Relaxed structures: W2MoVS8

In W2MoVS8, one W atom in 4 (site 1 of 2) was replaced by Fe, Sb or Re. All runs used one cell of 24 atoms, in which the atoms and the lattice relaxed.

W2MoVS8 (Pmm2), relaxed in LDA (SIESTA):
{"group": "Pmm2", "cell": {"a": 3.127, "b": 11.693, "c": 5.42}, "sites": [["Mo", "1d", 0.5, 0.5, 0.1655], ["S", "2g", 0, 0.134, 0.6676], ["S", "2g", 0, 0.3698, 0.3394], ["S", "2h", 0.5, 0.1341, 0.1673], ["S", "2h", 0.5, 0.3723, 0.8255], ["V", "1b", 0, 0.5, 0.6667], ["W", "1a", 0, 0, 0.3342], ["W", "1c", 0.5, 0, 0.8341]]}

Fe substituting for W (site 1 of 2) in W2MoVS8 (Pmm2), 1 in 4, spin-polarized, relaxed in PBE+D3(BJ) (VASP):
{"group": "Amm2", "cell": {"a": 11.774, "b": 6.286, "c": 10.902}, "sites": [["Fe", "2a", 0, 0, 0.3331], ["Mo", "2b", 0.5, 0, 0.1669], ["Mo", "2b", 0.5, 0, 0.6669], ["S", "4c", 0.1294, 0, 0.1721], ["S", "4c", 0.1342, 0, 0.6669], ["S", "4c", 0.3726, 0, 0.8369], ["S", "4c", 0.3732, 0, 0.3369], ["S", "8f", 0.1291, 0.2416, 0.4139], ["S", "8f", 0.3703, 0.2498, 0.0799], ["V", "4e", 0.5, 0.25, 0.416], ["W", "2a", 0, 0, 0.8329], ["W", "4d", 0, 0.2492, 0.5837]]}

Fe substituting for W (site 1 of 2) in W2MoVS8 (Pmm2), 1 in 4, spin-polarized, relaxed in LDA (SIESTA):
{"group": "Amm2", "cell": {"a": 11.563, "b": 6.232, "c": 10.805}, "sites": [["Fe", "2a", 0, 0, 0.333], ["Mo", "2b", 0.5, 0, 0.1669], ["Mo", "2b", 0.5, 0, 0.6669], ["S", "4c", 0.131, 0, 0.1728], ["S", "4c", 0.1365, 0, 0.6669], ["S", "4c", 0.3704, 0, 0.8371], ["S", "4c", 0.3711, 0, 0.337], ["S", "8f", 0.1308, 0.2404, 0.4134], ["S", "8f", 0.368, 0.2497, 0.0798], ["V", "4e", 0.5, 0.25, 0.4163], ["W", "2a", 0, 0, 0.8326], ["W", "4d", 0, 0.2489, 0.5838]]}

Sb substituting for W (site 1 of 2) in W2MoVS8 (Pmm2), 1 in 4, relaxed in PBE+D3(BJ) (VASP):
{"group": "Amm2", "cell": {"a": 11.757, "b": 6.457, "c": 11.202}, "sites": [["Mo", "2b", 0.5, 0, 0.1676], ["Mo", "2b", 0.5, 0, 0.6675], ["S", "4c", 0.1307, 0, 0.6666], ["S", "4c", 0.1357, 0, 0.1556], ["S", "4c", 0.3746, 0, 0.3369], ["S", "4c", 0.3748, 0, 0.8368], ["S", "8f", 0.1355, 0.2344, 0.9216], ["S", "8f", 0.3729, 0.2498, 0.5807], ["Sb", "2a", 0, 0, 0.3326], ["V", "4e", 0.5, 0.2498, 0.4161], ["W", "2a", 0, 0, 0.8346], ["W", "4d", 0, 0.2481, 0.0823]]}

Sb substituting for W (site 1 of 2) in W2MoVS8 (Pmm2), 1 in 4, relaxed in LDA (SIESTA):
{"group": "Amm2", "cell": {"a": 11.551, "b": 6.417, "c": 11.127}, "sites": [["Mo", "2b", 0.5, 0, 0.1678], ["Mo", "2b", 0.5, 0, 0.6676], ["S", "4c", 0.1322, 0, 0.6663], ["S", "4c", 0.1386, 0, 0.154], ["S", "4c", 0.3728, 0, 0.3373], ["S", "4c", 0.373, 0, 0.837], ["S", "8f", 0.1385, 0.2319, 0.9221], ["S", "8f", 0.3709, 0.2498, 0.5808], ["Sb", "2a", 0, 0, 0.3327], ["V", "4e", 0.5, 0.2498, 0.4166], ["W", "2a", 0, 0, 0.8348], ["W", "4d", 0, 0.2474, 0.0817]]}

Re substituting for W (site 1 of 2) in W2MoVS8 (Pmm2), 1 in 4, relaxed in PBE+D3(BJ) (VASP):
{"group": "Amm2", "cell": {"a": 11.73, "b": 6.274, "c": 10.878}, "sites": [["Mo", "2b", 0.5, 0, 0.167], ["Mo", "2b", 0.5, 0, 0.6669], ["Re", "2a", 0, 0, 0.3332], ["S", "4c", 0.1348, 0, 0.1677], ["S", "4c", 0.1354, 0, 0.6666], ["S", "4c", 0.3723, 0, 0.8371], ["S", "4c", 0.3724, 0, 0.337], ["S", "8f", 0.1347, 0.2484, 0.4159], ["S", "8f", 0.3699, 0.2498, 0.08], ["V", "4e", 0.5, 0.25, 0.4165], ["W", "2a", 0, 0, 0.8334], ["W", "4d", 0, 0.2496, 0.083]]}

Re substituting for W (site 1 of 2) in W2MoVS8 (Pmm2), 1 in 4, relaxed in LDA (SIESTA):
{"group": "Amm2", "cell": {"a": 11.582, "b": 6.228, "c": 10.796}, "sites": [["Mo", "2b", 0.5, 0, 0.1669], ["Mo", "2b", 0.5, 0, 0.6669], ["Re", "2a", 0, 0, 0.3332], ["S", "4c", 0.1362, 0, 0.1677], ["S", "4c", 0.1368, 0, 0.6666], ["S", "4c", 0.3708, 0, 0.8371], ["S", "4c", 0.3709, 0, 0.337], ["S", "8f", 0.1361, 0.2484, 0.4159], ["S", "8f", 0.3684, 0.2498, 0.08], ["V", "4e", 0.5, 0.25, 0.4166], ["W", "2a", 0, 0, 0.8333], ["W", "4d", 0, 0.2497, 0.0831]]}
